Relaxed structures: TiMnIrSn

Films of TiMnIrSn with (110) faces were cut to different thicknesses. Each has the bulk's composition, and bare surfaces. The in-plane lattice was held at the bulk's, and all atoms relaxed.

The (110) surface of TiMnIrSn (F-43m), 4.4 Å film, spin-polarized, relaxed in r2SCAN (doubtful):
8
Lattice="6.1947 0 0 0 4.3803 0 0 0 15.1781" pbc="T T F"
Sn 0.064 2.19 6.026
Mn 4.648 0 6.541
Ti 3.002 2.19 6.511
Ir 1.578 0 6.781
Ir 4.675 2.19 8.397
Mn 1.55 2.19 8.637
Ti 6.1 0 8.667
Sn 3.162 0 9.152

The (110) surface of TiMnIrSn (F-43m), 4.4 Å film, spin-polarized, relaxed in PBEsol (doubtful):
8
Lattice="6.1606 0 0 0 4.3562 0 0 0 15.1781" pbc="T T F"
Sn 0.018 2.178 6.064
Mn 4.633 0 6.622
Ti 3.017 2.178 6.594
Ir 1.573 0 6.705
Ir 4.653 2.178 8.473
Ti 6.098 0 8.584
Mn 1.552 2.178 8.556
Sn 3.098 0 9.114

The (110) surface of TiMnIrSn (F-43m), 6.5 Å film, spin-polarized, relaxed in r2SCAN (doubtful):
12
Lattice="6.1947 0 0 0 4.3803 0 0 0 17.3562" pbc="T T F"
Sn 0.069 2.19 6.032
Mn 4.674 0 6.108
Ir 1.547 0 6.649
Ti 3.002 2.19 6.592
Sn 3.211 0 8.678
Ti 6.139 0 8.678
Mn 1.429 2.19 8.678
Ir 4.706 2.19 8.678
Ir 1.547 0 10.708
Ti 3.002 2.19 10.764
Mn 4.674 0 11.249
Sn 0.069 2.19 11.324

The (110) surface of TiMnIrSn (F-43m), 6.5 Å film, spin-polarized, relaxed in PBEsol (doubtful):
12
Lattice="6.1606 0 0 0 4.3562 0 0 0 17.3562" pbc="T T F"
Sn 0.037 2.178 6.132
Mn 4.662 0 6.327
Ir 1.516 0 6.649
Ti 2.939 2.178 6.668
Ti 0.025 0 8.678
Sn 3.165 0 8.678
Mn 1.537 2.178 8.678
Ir 4.69 2.178 8.678
Ir 1.516 0 10.707
Ti 2.939 2.178 10.688
Mn 4.662 0 11.029
Sn 0.037 2.178 11.224

The (110) surface of TiMnIrSn (F-43m), 8.7 Å film, spin-polarized, relaxed in r2SCAN (doubtful):
16
Lattice="6.1947 0 0 0 4.3803 0 0 0 19.5343" pbc="T T F"
Sn 0.112 2.19 5.525
Mn 4.886 0 6.399
Ti 2.993 2.19 6.375
Ir 1.469 0 6.597
Mn 1.331 2.19 8.226
Ir 4.714 2.19 8.53
Sn 3.116 0 8.668
Ti 6.158 0 8.816
Ti 3.061 2.19 10.719
Sn 0.019 2.19 10.866
Ir 1.616 0 11.005
Mn 4.428 0 11.309
Ir 4.566 2.19 12.938
Mn 1.789 2.19 13.136
Ti 6.091 0 13.16
Sn 3.209 0 14.009

The (110) surface of TiMnIrSn (F-43m), 8.7 Å film, spin-polarized, relaxed in PBEsol (doubtful):
16
Lattice="6.1606 0 0 0 4.3562 0 0 0 19.5343" pbc="T T F"
Sn 0.013 2.178 6.116
Mn 4.65 0 6.454
Ti 2.912 2.178 6.608
Ir 1.501 0 6.654
Mn 1.565 2.178 8.603
Ir 4.67 2.178 8.594
Ti 0.052 0 8.696
Sn 3.118 0 8.735
Sn 0.037 2.178 10.8
Ti 3.133 2.178 10.838
Ir 1.59 0 10.941
Mn 4.645 0 10.931
Ti 5.992 0 12.927
Ir 4.582 2.178 12.88
Mn 1.57 2.178 13.08
Sn 3.093 0 13.419
